Relaxed structures: CdZnAl4O8

A uniaxial stress strained CdZnAl4O8 along [110]. Positive strain is tensile. The atoms and the rest of the lattice relaxed, so that the only stress is the imposed one.

CdZnAl4O8 (F-43m), +1.5% uniaxial strain along [110], relaxed in PBE (VASP):
{"group": "Imm2", "cell": {"a": 5.896, "b": 5.983, "c": 8.26}, "sites": [["Al", "4c", 0.2489, 0, 0.1247], ["Al", "4d", 0, 0.2481, 0.8755], ["Cd", "2b", 0, 0.5, 0.2465], ["O", "4c", 0.2093, 0, 0.8938], ["O", "4c", 0.2193, 0.5, 0.8617], ["O", "4d", 0, 0.2073, 0.1059], ["O", "4d", 0, 0.2813, 0.6395], ["Zn", "2a", 0, 0, 0.5013]]}

CdZnAl4O8 (F-43m), +3% uniaxial strain along [110], relaxed in PBE (VASP):
{"group": "Imm2", "cell": {"a": 5.898, "b": 6.072, "c": 8.184}, "sites": [["Al", "4c", 0.249, 0, 0.125], ["Al", "4d", 0, 0.2474, 0.8754], ["Cd", "2b", 0, 0.5, 0.2428], ["O", "4c", 0.2091, 0, 0.8924], ["O", "4c", 0.2185, 0.5, 0.8633], ["O", "4d", 0, 0.2052, 0.1071], ["O", "4d", 0, 0.2828, 0.639], ["Zn", "2a", 0, 0, 0.5025]]}

CdZnAl4O8 (F-43m), +4.5% uniaxial strain along [110], relaxed in PBE (VASP):
{"group": "Imm2", "cell": {"a": 5.9, "b": 6.16, "c": 8.107}, "sites": [["Al", "4c", 0.2491, 0, 0.8746], ["Al", "4d", 0, 0.2465, 0.1247], ["Cd", "2b", 0, 0.5, 0.761], ["O", "4c", 0.2089, 0, 0.109], ["O", "4c", 0.2177, 0.5, 0.1349], ["O", "4d", 0, 0.2031, 0.8917], ["O", "4d", 0, 0.2842, 0.3614], ["Zn", "2a", 0, 0, 0.4965]]}

CdZnAl4O8 (F-43m), +4.5% uniaxial strain along [110], other dimensions held, relaxed in PBE (VASP):
{"group": "Imm2", "cell": {"a": 5.895, "b": 6.16, "c": 8.337}, "sites": [["Al", "4c", 0.2492, 0, 0.1249], ["Al", "4d", 0, 0.2468, 0.8756], ["Cd", "2b", 0, 0.5, 0.24], ["O", "4c", 0.2107, 0, 0.8936], ["O", "4c", 0.2193, 0.5, 0.8626], ["O", "4d", 0, 0.205, 0.1056], ["O", "4d", 0, 0.2831, 0.6412], ["Zn", "2a", 0, 0, 0.5029]]}
